Relaxed structures: SrTiO3

In SrTiO3, every Sr atom was replaced by Ba or Pb. Each began in the structure of SrTiO3, and the atoms and the lattice relaxed within its symmetry.

SrTiO3 (Pm-3m), relaxed in PBE+U (ABINIT):
{"group": "Pm-3m", "cell": {"a": 3.954}, "sites": [["O", "3c", 0, 0.5, 0.5], ["Sr", "1a", 0, 0, 0], ["Ti", "1b", 0.5, 0.5, 0.5]]}

PbTiO3 (Pm-3m), unstable to distortion according to a learned potential, relaxed in PBE+U (ABINIT):
{"group": "Pm-3m", "cell": {"a": 3.983}, "sites": [["O", "3c", 0, 0.5, 0.5], ["Pb", "1a", 0, 0, 0], ["Ti", "1b", 0.5, 0.5, 0.5]]}

BaTiO3 (Pm-3m), held on the lattice of SrTiO3, relaxed in PBE+U (ABINIT):
{"group": "Pm-3m", "cell": {"a": 3.954}, "sites": [["Ba", "1a", 0, 0, 0], ["O", "3c", 0, 0.5, 0.5], ["Ti", "1b", 0.5, 0.5, 0.5]]}

BaTiO3 (Pm-3m), held on the lattice of SrTiO3, relaxed in vdW-DF-cx (SIESTA):
{"group": "Pm-3m", "cell": {"a": 3.909}, "sites": [["Ba", "1a", 0, 0, 0], ["O", "3c", 0, 0.5, 0.5], ["Ti", "1b", 0.5, 0.5, 0.5]]}
